Relaxed structures: C4H12Cl2CuN20

In C4H12Cl2CuN20, every Cl atom was replaced by F, Br or I. Each began in the structure of C4H12Cl2CuN20, and the atoms and the lattice relaxed within its symmetry.

C4H12Cl2CuN20 (P4nc), spin-polarized, relaxed in r2SCAN+D3(BJ):
{"group": "P4nc", "cell": {"a": 9.416, "c": 8.742}, "sites": [["C", "8c", 0.2203, 0.2304, 0.2872], ["Cl", "2a", 0, 0, 0.0571], ["Cl", "2a", 0, 0, 0.6686], ["Cu", "2a", 0, 0, 0.3516], ["H", "8c", 0.075, 0.1684, 0.8162], ["H", "8c", 0.0753, 0.7474, 0.132], ["H", "8c", 0.1225, 0.7093, 0.6269], ["N", "8c", 0.0659, 0.2893, 0.4608], ["N", "8c", 0.1041, 0.185, 0.3615], ["N", "8c", 0.1064, 0.3481, 0.952], ["N", "8c", 0.1402, 0.2514, 0.844], ["N", "8c", 0.1612, 0.7035, 0.1829]]}

C4H12Cl2CuN20 (P4nc), spin-polarized, relaxed in rVV10:
{"group": "P4nc", "cell": {"a": 9.471, "c": 8.779}, "sites": [["C", "8c", 0.2198, 0.2323, 0.287], ["Cl", "2a", 0, 0, 0.0546], ["Cl", "2a", 0, 0, 0.6695], ["Cu", "2a", 0, 0, 0.352], ["H", "8c", 0.073, 0.168, 0.8164], ["H", "8c", 0.0761, 0.7477, 0.1313], ["H", "8c", 0.1211, 0.7092, 0.627], ["N", "8c", 0.0645, 0.2915, 0.4616], ["N", "8c", 0.1032, 0.1869, 0.3617], ["N", "8c", 0.1035, 0.3489, 0.9527], ["N", "8c", 0.1378, 0.2519, 0.8437], ["N", "8c", 0.1626, 0.704, 0.1824]]}

C4H12Cl2CuN20 (P4nc), spin-polarized, relaxed in r2SCAN+D3(BJ)-ATM:
{"group": "P4nc", "cell": {"a": 9.436, "c": 8.772}, "sites": [["C", "8c", 0.2203, 0.2295, 0.2873], ["Cl", "2a", 0, 0, 0.0576], ["Cl", "2a", 0, 0, 0.6692], ["Cu", "2a", 0, 0, 0.3516], ["H", "8c", 0.0752, 0.7482, 0.132], ["H", "8c", 0.0764, 0.1682, 0.816], ["H", "8c", 0.1233, 0.7087, 0.6272], ["N", "8c", 0.0666, 0.2886, 0.4606], ["N", "8c", 0.1043, 0.1844, 0.3615], ["N", "8c", 0.1075, 0.3473, 0.9517], ["N", "8c", 0.1415, 0.251, 0.844], ["N", "8c", 0.1605, 0.704, 0.183]]}

C4H12Cl2CuN20 (P4nc), spin-polarized, relaxed in HSE06+D3(BJ):
{"group": "P4nc", "cell": {"a": 9.464, "c": 8.769}, "sites": [["C", "8c", 0.2212, 0.2278, 0.2877], ["Cl", "2a", 0, 0, 0.0594], ["Cl", "2a", 0, 0, 0.6726], ["Cu", "2a", 0, 0, 0.3527], ["H", "8c", 0.0739, 0.749, 0.1326], ["H", "8c", 0.0793, 0.1677, 0.8144], ["H", "8c", 0.1233, 0.7054, 0.6278], ["N", "8c", 0.0693, 0.2881, 0.4597], ["N", "8c", 0.1061, 0.1842, 0.3623], ["N", "8c", 0.1094, 0.3453, 0.9499], ["N", "8c", 0.1439, 0.25, 0.8433], ["N", "8c", 0.1583, 0.704, 0.1838]]}

C4H12F2CuN20 (P4nc), spin-polarized, relaxed in rVV10:
{"group": "P4nc", "cell": {"a": 9.31, "c": 8.165}, "sites": [["C", "8c", 0.2163, 0.7541, 0.2858], ["Cu", "2a", 0, 0, 0.3349], ["F", "2a", 0, 0, 0.0754], ["F", "2a", 0, 0, 0.7267], ["H", "8c", 0.0518, 0.7233, 0.1225], ["H", "8c", 0.0879, 0.1304, 0.8134], ["H", "8c", 0.0905, 0.6829, 0.6195], ["N", "8c", 0.0871, 0.2883, 0.4658], ["N", "8c", 0.1105, 0.3182, 0.9567], ["N", "8c", 0.1224, 0.1781, 0.3625], ["N", "8c", 0.14, 0.6786, 0.1772], ["N", "8c", 0.1528, 0.2181, 0.8451]]}

C4H12F2CuN20 (P4nc), spin-polarized, relaxed in r2SCAN+D3(BJ)-ATM:
{"group": "P4nc", "cell": {"a": 9.231, "c": 8.237}, "sites": [["C", "8c", 0.2157, 0.7553, 0.2856], ["Cu", "2a", 0, 0, 0.3342], ["F", "2a", 0, 0, 0.0827], ["F", "2a", 0, 0, 0.7323], ["H", "8c", 0.0529, 0.7281, 0.1235], ["H", "8c", 0.0889, 0.131, 0.8135], ["H", "8c", 0.0942, 0.6831, 0.6194], ["N", "8c", 0.0877, 0.287, 0.4642], ["N", "8c", 0.1124, 0.3178, 0.9553], ["N", "8c", 0.1217, 0.1775, 0.3617], ["N", "8c", 0.1397, 0.6811, 0.1774], ["N", "8c", 0.1539, 0.2185, 0.8449]]}

C4H12F2CuN20 (P4nc), spin-polarized, relaxed in HSE06+D3(BJ):
{"group": "P4nc", "cell": {"a": 9.248, "c": 8.262}, "sites": [["C", "8c", 0.2156, 0.7546, 0.2857], ["Cu", "2a", 0, 0, 0.3337], ["F", "2a", 0, 0, 0.085], ["F", "2a", 0, 0, 0.7372], ["H", "8c", 0.0532, 0.7267, 0.1241], ["H", "8c", 0.0899, 0.131, 0.8139], ["H", "8c", 0.0936, 0.683, 0.6207], ["N", "8c", 0.0895, 0.2867, 0.4625], ["N", "8c", 0.1136, 0.3169, 0.9536], ["N", "8c", 0.1231, 0.1781, 0.3612], ["N", "8c", 0.14, 0.6805, 0.1778], ["N", "8c", 0.1546, 0.2185, 0.8443]]}

C4H12Br2CuN20 (P4nc), spin-polarized, relaxed in rVV10:
{"group": "P4nc", "cell": {"a": 9.547, "c": 9.23}, "sites": [["Br", "2a", 0, 0, 0.0494], ["Br", "2a", 0, 0, 0.6629], ["C", "8c", 0.2113, 0.2377, 0.2874], ["Cu", "2a", 0, 0, 0.3492], ["H", "8c", 0.0679, 0.1813, 0.8204], ["H", "8c", 0.0882, 0.754, 0.1347], ["H", "8c", 0.1336, 0.7248, 0.6324], ["N", "8c", 0.0563, 0.2896, 0.4552], ["N", "8c", 0.0968, 0.1886, 0.3574], ["N", "8c", 0.1043, 0.3603, 0.949], ["N", "8c", 0.1339, 0.2636, 0.8441], ["N", "8c", 0.1721, 0.7106, 0.1868]]}

C4H12Br2CuN20 (P4nc), spin-polarized, relaxed in r2SCAN+D3(BJ)-ATM:
{"group": "P4nc", "cell": {"a": 9.521, "c": 9.221}, "sites": [["Br", "2a", 0, 0, 0.0516], ["Br", "2a", 0, 0, 0.6631], ["C", "8c", 0.212, 0.2348, 0.2875], ["Cu", "2a", 0, 0, 0.3479], ["H", "8c", 0.0718, 0.1814, 0.8208], ["H", "8c", 0.0871, 0.7533, 0.1356], ["H", "8c", 0.135, 0.7242, 0.6333], ["N", "8c", 0.0581, 0.2865, 0.4535], ["N", "8c", 0.0979, 0.1862, 0.3565], ["N", "8c", 0.1086, 0.3589, 0.9479], ["N", "8c", 0.1379, 0.2626, 0.8446], ["N", "8c", 0.1703, 0.7102, 0.1875]]}

C4H12Br2CuN20 (P4nc), spin-polarized, relaxed in HSE06+D3(BJ):
{"group": "P4nc", "cell": {"a": 9.54, "c": 9.201}, "sites": [["Br", "2a", 0, 0, 0.0523], ["Br", "2a", 0, 0, 0.6659], ["C", "8c", 0.2123, 0.2339, 0.2879], ["Cu", "2a", 0, 0, 0.3491], ["H", "8c", 0.0734, 0.1817, 0.8195], ["H", "8c", 0.0862, 0.7541, 0.1361], ["H", "8c", 0.135, 0.7216, 0.6337], ["N", "8c", 0.06, 0.2864, 0.453], ["N", "8c", 0.0992, 0.1862, 0.3575], ["N", "8c", 0.1098, 0.3578, 0.9464], ["N", "8c", 0.1393, 0.2625, 0.8439], ["N", "8c", 0.1689, 0.7106, 0.1879]]}

C4H12I2CuN20 (P4nc), spin-polarized, relaxed in rVV10:
{"group": "P4nc", "cell": {"a": 9.706, "c": 10.149}, "sites": [["C", "8c", 0.1992, 0.2432, 0.288], ["Cu", "2a", 0, 0, 0.3385], ["H", "8c", 0.0649, 0.2001, 0.8282], ["H", "8c", 0.1068, 0.763, 0.1412], ["H", "8c", 0.1516, 0.7466, 0.6463], ["I", "2a", 0, 0, 0.0416], ["I", "2a", 0, 0, 0.6559], ["N", "8c", 0.0439, 0.2836, 0.441], ["N", "8c", 0.0872, 0.1894, 0.3479], ["N", "8c", 0.1103, 0.3763, 0.941], ["N", "8c", 0.1327, 0.2794, 0.8453], ["N", "8c", 0.1851, 0.7204, 0.1949]]}

C4H12I2CuN20 (P4nc), spin-polarized, relaxed in r2SCAN+D3(BJ)-ATM:
{"group": "P4nc", "cell": {"a": 9.702, "c": 10.194}, "sites": [["C", "8c", 0.2016, 0.238, 0.2882], ["Cu", "2a", 0, 0, 0.3362], ["H", "8c", 0.0722, 0.1977, 0.8288], ["H", "8c", 0.1026, 0.7608, 0.1437], ["H", "8c", 0.151, 0.7419, 0.6483], ["I", "2a", 0, 0, 0.0441], ["I", "2a", 0, 0, 0.6568], ["N", "8c", 0.047, 0.2794, 0.4377], ["N", "8c", 0.0893, 0.1856, 0.3464], ["N", "8c", 0.1166, 0.3731, 0.9386], ["N", "8c", 0.1394, 0.2763, 0.8455], ["N", "8c", 0.1805, 0.7187, 0.1963]]}

C4H12I2CuN20 (P4nc), spin-polarized, relaxed in HSE06+D3(BJ):
{"group": "P4nc", "cell": {"a": 9.696, "c": 10.107}, "sites": [["C", "8c", 0.2018, 0.2384, 0.2885], ["Cu", "2a", 0, 0, 0.3384], ["H", "8c", 0.0715, 0.1985, 0.8273], ["H", "8c", 0.1027, 0.7613, 0.1431], ["H", "8c", 0.1507, 0.7412, 0.6474], ["I", "2a", 0, 0, 0.0442], ["I", "2a", 0, 0, 0.6587], ["N", "8c", 0.0488, 0.2801, 0.4387], ["N", "8c", 0.0907, 0.1864, 0.348], ["N", "8c", 0.1161, 0.3724, 0.9384], ["N", "8c", 0.1389, 0.2766, 0.8451], ["N", "8c", 0.1807, 0.7191, 0.1958]]}

C4H12Br2CuN20 (P4nc), held on the lattice of C4H12Cl2CuN20, spin-polarized, relaxed in r2SCAN+D3(BJ):
{"group": "P4nc", "cell": {"a": 9.413, "c": 8.747}, "sites": [["Br", "2a", 0, 0, 0.0492], ["Br", "2a", 0, 0, 0.6611], ["C", "8c", 0.2125, 0.2389, 0.2866], ["Cu", "2a", 0, 0, 0.3503], ["H", "8c", 0.064, 0.1825, 0.8207], ["H", "8c", 0.0837, 0.7451, 0.1347], ["H", "8c", 0.1279, 0.7242, 0.6277], ["N", "8c", 0.0545, 0.2913, 0.4588], ["N", "8c", 0.0972, 0.1892, 0.3589], ["N", "8c", 0.1013, 0.3632, 0.9519], ["N", "8c", 0.1308, 0.2651, 0.8442], ["N", "8c", 0.1728, 0.7067, 0.184]]}

C4H12Br2CuN20 (P4nc), held on the lattice of C4H12Cl2CuN20, spin-polarized, relaxed in rVV10:
{"group": "P4nc", "cell": {"a": 9.47, "c": 8.783}, "sites": [["Br", "2a", 0, 0, 0.0475], ["Br", "2a", 0, 0, 0.6621], ["C", "8c", 0.2116, 0.2409, 0.2864], ["Cu", "2a", 0, 0, 0.3505], ["H", "8c", 0.0618, 0.1828, 0.8205], ["H", "8c", 0.0847, 0.7464, 0.134], ["H", "8c", 0.1273, 0.7242, 0.6275], ["N", "8c", 0.0529, 0.2933, 0.4599], ["N", "8c", 0.096, 0.191, 0.3592], ["N", "8c", 0.0986, 0.3645, 0.9528], ["N", "8c", 0.1283, 0.2662, 0.8439], ["N", "8c", 0.1741, 0.7076, 0.1836]]}

C4H12Br2CuN20 (P4nc), held on the lattice of C4H12Cl2CuN20, spin-polarized, relaxed in r2SCAN+D3(BJ)-ATM:
{"group": "P4nc", "cell": {"a": 9.431, "c": 8.776}, "sites": [["Br", "2a", 0, 0, 0.0495], ["Br", "2a", 0, 0, 0.6613], ["C", "8c", 0.2126, 0.2382, 0.2867], ["Cu", "2a", 0, 0, 0.3502], ["H", "8c", 0.0653, 0.1824, 0.8205], ["H", "8c", 0.0836, 0.7457, 0.1347], ["H", "8c", 0.1284, 0.7237, 0.6282], ["N", "8c", 0.0551, 0.2907, 0.4585], ["N", "8c", 0.0974, 0.1887, 0.3588], ["N", "8c", 0.1024, 0.3626, 0.9516], ["N", "8c", 0.1319, 0.2647, 0.8442], ["N", "8c", 0.1722, 0.707, 0.1843]]}

C4H12Br2CuN20 (P4nc), held on the lattice of C4H12Cl2CuN20, spin-polarized, relaxed in HSE06+D3(BJ):
{"group": "P4nc", "cell": {"a": 9.452, "c": 8.783}, "sites": [["Br", "2a", 0, 0, 0.0495], ["Br", "2a", 0, 0, 0.6631], ["C", "8c", 0.2132, 0.2371, 0.2871], ["Cu", "2a", 0, 0, 0.3509], ["H", "8c", 0.0676, 0.1819, 0.8201], ["H", "8c", 0.083, 0.7464, 0.1352], ["H", "8c", 0.1284, 0.7215, 0.6292], ["N", "8c", 0.057, 0.2903, 0.4573], ["N", "8c", 0.0986, 0.1888, 0.3591], ["N", "8c", 0.104, 0.3612, 0.9501], ["N", "8c", 0.1338, 0.2639, 0.8441], ["N", "8c", 0.1709, 0.7072, 0.1848]]}
